Relaxed structures: SrAg2S2

In SrAg2S2, one Sr atom in 9 was replaced by Na or Pb. All runs used one cell of 45 atoms, in which the atoms and the lattice relaxed.

SrAg2S2 (P-3m1), relaxed in vdW-DF3-opt2 (Quantum ESPRESSO):
{"group": "P-3m1", "cell": {"a": 4.266, "c": 6.946}, "sites": [["Ag", "2d", "1/3", "2/3", 0.3757], ["S", "2d", "1/3", "2/3", 0.7616], ["Sr", "1a", 0, 0, 0]]}

SrAg2S2 (P-3m1), relaxed in r2SCAN+SOC (our DFT code):
{"group": "P-3m1", "cell": {"a": 4.282, "c": 7.019}, "sites": [["Ag", "2d", "1/3", "2/3", 0.379], ["S", "2d", "1/3", "2/3", 0.7603], ["Sr", "1a", 0, 0, 0]]}

Na substituting for Sr in SrAg2S2 (P-3m1), 1 in 9, relaxed in r2SCAN (our DFT code):
{"group": "R-3m", "cell": {"a": 12.8, "c": 21.056}, "sites": [["Ag", "18h", 0.109, 0.5545, 0.2081], ["Ag", "18h", 0.1103, 0.2206, 0.876], ["Ag", "18h", 0.111, 0.222, 0.2072], ["Na", "3a", 0, 0, 0], ["S", "18h", 0.1109, 0.2217, 0.0808], ["S", "18h", 0.1109, 0.5555, 0.4139], ["S", "18h", 0.111, 0.2219, 0.4136], ["Sr", "6c", 0, 0, 0.3331], ["Sr", "18f", 0, 0.331, 0]]}

Na substituting for Sr in SrAg2S2 (P-3m1), 1 in 9, relaxed in PBEsol (our DFT code):
{"group": "R-3m", "cell": {"a": 12.612, "c": 20.696}, "sites": [["Ag", "18h", 0.1095, 0.5547, 0.2096], ["Ag", "18h", 0.1108, 0.2216, 0.8774], ["Ag", "18h", 0.111, 0.2219, 0.2088], ["Na", "3a", 0, 0, 0], ["S", "18h", 0.1108, 0.2217, 0.0819], ["S", "18h", 0.111, 0.222, 0.4145], ["S", "18h", 0.111, 0.5555, 0.4148], ["Sr", "6c", 0, 0, 0.3332], ["Sr", "18f", 0, 0.3312, 0]]}

Na substituting for Sr in SrAg2S2 (P-3m1), 1 in 9, relaxed in vdW-DF3-opt2 (Quantum ESPRESSO):
{"group": "R-3m", "cell": {"a": 12.749, "c": 20.852}, "sites": [["Ag", "18h", 0.1089, 0.5545, 0.2092], ["Ag", "18h", 0.1107, 0.2213, 0.877], ["Ag", "18h", 0.111, 0.2219, 0.2082], ["Na", "3a", 0, 0, 0], ["S", "18h", 0.1106, 0.2212, 0.0803], ["S", "18h", 0.111, 0.222, 0.4132], ["S", "18h", 0.1111, 0.5556, 0.4134], ["Sr", "6c", 0, 0, 0.3333], ["Sr", "18f", 0, 0.3313, 0]]}

Na substituting for Sr in SrAg2S2 (P-3m1), 1 in 9, relaxed in r2SCAN+SOC (our DFT code):
{"group": "R-3m", "cell": {"a": 12.794, "c": 21.06}, "sites": [["Ag", "18h", 0.109, 0.5545, 0.2082], ["Ag", "18h", 0.1103, 0.2207, 0.8761], ["Ag", "18h", 0.111, 0.2219, 0.2074], ["Na", "3a", 0, 0, 0], ["S", "18h", 0.1109, 0.2217, 0.0809], ["S", "18h", 0.1109, 0.5555, 0.4139], ["S", "18h", 0.111, 0.222, 0.4136], ["Sr", "6c", 0, 0, 0.3332], ["Sr", "18f", 0, 0.331, 0]]}

Na substituting for Sr in SrAg2S2 (P-3m1), 1 in 9, relaxed in HSE06 (our DFT code):
{"group": "R-3m", "cell": {"a": 12.85, "c": 21.036}, "sites": [["Ag", "18h", 0.1098, 0.5549, 0.209], ["Ag", "18h", 0.11, 0.22, 0.8771], ["Ag", "18h", 0.111, 0.5555, 0.8748], ["Na", "3a", 0, 0, 0], ["S", "18h", 0.1104, 0.5552, 0.7478], ["S", "18h", 0.1109, 0.5554, 0.4139], ["S", "18h", 0.1109, 0.2219, 0.4135], ["Sr", "6c", 0, 0, 0.3329], ["Sr", "18f", 0, 0.3311, 0]]}

Pb substituting for Sr in SrAg2S2 (P-3m1), 1 in 9, relaxed in r2SCAN (our DFT code):
{"group": "R-3m", "cell": {"a": 12.846, "c": 21.083}, "sites": [["Ag", "18h", 0.1105, 0.221, 0.5402], ["Ag", "18h", 0.1106, 0.5553, 0.5404], ["Ag", "18h", 0.1109, 0.2218, 0.2068], ["Pb", "3a", 0, 0, 0], ["S", "18h", 0.1107, 0.5553, 0.7468], ["S", "18h", 0.1107, 0.5553, 0.0798], ["S", "18h", 0.111, 0.5555, 0.413], ["Sr", "6c", 0, 0, 0.3333], ["Sr", "18f", 0, 0.3326, 0]]}

Pb substituting for Sr in SrAg2S2 (P-3m1), 1 in 9, relaxed in PBEsol (our DFT code):
{"group": "R-3m", "cell": {"a": 12.657, "c": 20.694}, "sites": [["Ag", "18h", 0.1104, 0.2208, 0.5416], ["Ag", "18h", 0.1107, 0.5554, 0.5418], ["Ag", "18h", 0.1109, 0.2218, 0.2084], ["Pb", "3a", 0, 0, 0], ["S", "18h", 0.1104, 0.5552, 0.7479], ["S", "18h", 0.1106, 0.5553, 0.0807], ["S", "18h", 0.111, 0.5555, 0.4139], ["Sr", "6c", 0, 0, 0.3333], ["Sr", "18f", 0, 0.3325, 0]]}

Pb substituting for Sr in SrAg2S2 (P-3m1), 1 in 9, relaxed in vdW-DF3-opt2 (Quantum ESPRESSO):
{"group": "R-3m", "cell": {"a": 12.793, "c": 20.871}, "sites": [["Ag", "18h", 0.1103, 0.5552, 0.5413], ["Ag", "18h", 0.1103, 0.2206, 0.5412], ["Ag", "18h", 0.1108, 0.2217, 0.2079], ["Pb", "3a", 0, 0, 0], ["S", "18h", 0.1103, 0.5552, 0.7467], ["S", "18h", 0.1106, 0.5553, 0.0793], ["S", "18h", 0.111, 0.5555, 0.4125], ["Sr", "6c", 0, 0, 0.3334], ["Sr", "18f", 0, 0.3325, 0]]}

Pb substituting for Sr in SrAg2S2 (P-3m1), 1 in 9, relaxed in r2SCAN+SOC (our DFT code):
{"group": "R-3m", "cell": {"a": 12.839, "c": 21.081}, "sites": [["Ag", "18h", 0.1104, 0.5552, 0.5403], ["Ag", "18h", 0.1105, 0.221, 0.5401], ["Ag", "18h", 0.1109, 0.2218, 0.2067], ["Pb", "3a", 0, 0, 0], ["S", "18h", 0.1106, 0.5553, 0.7469], ["S", "18h", 0.1106, 0.5553, 0.0799], ["S", "18h", 0.1111, 0.5555, 0.413], ["Sr", "6c", 0, 0, 0.3333], ["Sr", "18f", 0, 0.3325, 0]]}

Pb substituting for Sr in SrAg2S2 (P-3m1), 1 in 9, relaxed in HSE06 (our DFT code):
{"group": "R-3m", "cell": {"a": 12.893, "c": 21.041}, "sites": [["Ag", "18h", 0.1106, 0.2211, 0.5414], ["Ag", "18h", 0.1107, 0.5554, 0.5417], ["Ag", "18h", 0.111, 0.222, 0.2081], ["Pb", "3a", 0, 0, 0], ["S", "18h", 0.1108, 0.5554, 0.7468], ["S", "18h", 0.1108, 0.5554, 0.0799], ["S", "18h", 0.1111, 0.5555, 0.4131], ["Sr", "6c", 0, 0, 0.3333], ["Sr", "18f", 0, 0.3327, 0]]}
